Computed properties of Pd3LiZn2 (P4/mmm)

Pd3LiZn2 was modelled from Pd3AuZn2 (P4/mmm) by replacing Au by Li.

How was it computed?
Our DFT code relaxed the cell in r2SCAN, with our DFT code's soft PAW datasets, plane waves to 500 eV, Gaussian smearing of 0.1 eV. A copy was also relaxed with PBEsol (our DFT code) and the machine-learned potential PET-OMat-S.

Computing times, on virtual CPUs of a shared AMD EPYC server
Method | k-points | One run
r2SCAN (our DFT code) | 12×12×4 | 40 s on 1 CPU
PBEsol (our DFT code) | 12×12×4 | 23 s on 1 CPU
r2SCAN-L (VASP) | 12×12×4 | not given
r2SCAN+SOC (our DFT code) | 12×12×4 | 97 s on 1 CPU
PET-OMat-S | n/a | under 1 s on 1 CPU
One run is the wall time to compute the 6-atom cell from scratch, at fixed geometry with those k-points, plus any analysis of its bands, orbitals and charges, which differs between methods.

r2SCAN: This metal's shear constants change too much with the k-mesh or smearing to give. The density of states is a broadened average over interpolated bands, and can be 20% or more from the value at the Fermi level itself.

Where are the atoms?
The crystal is tetragonal (P4/mmm). Its primitive cell in POSCAR format:
Pd3LiZn2
1.0
3.0262 0 0
0 3.0262 0
0 0 8.8963
Zn Pd Li
2 3 1
Direct
0.5 0.5 0.1728
0.5 0.5 0.8272
0 0 0
0 0 0.3357
0 0 0.6643
0.5 0.5 0.5

What is known of its stability?
At 0 K, PET-OMat-S finds no imaginary vibration in a supercell of 24 atoms.

What does the calculation predict?
Property | Method and value
Formation energy (eV/atom) | r2SCAN gives −0.561, PBEsol gives −0.537, PET-OMat-S gives −0.556
Volume per atom (Å³) | r2SCAN gives 13.58, PBEsol gives 13.34, PET-OMat-S gives 14.06
Bulk modulus (GPa) | r2SCAN gives 125, PBEsol gives 132, PET-OMat-S gives 110
Density of states at E_F (states/eV per atom) | r2SCAN gives 0.26, PBEsol gives 0.26
Highest phonon at Γ (cm⁻¹) | PBEsol gives 432, PET-OMat-S gives 405

It has no band gap in r2SCAN.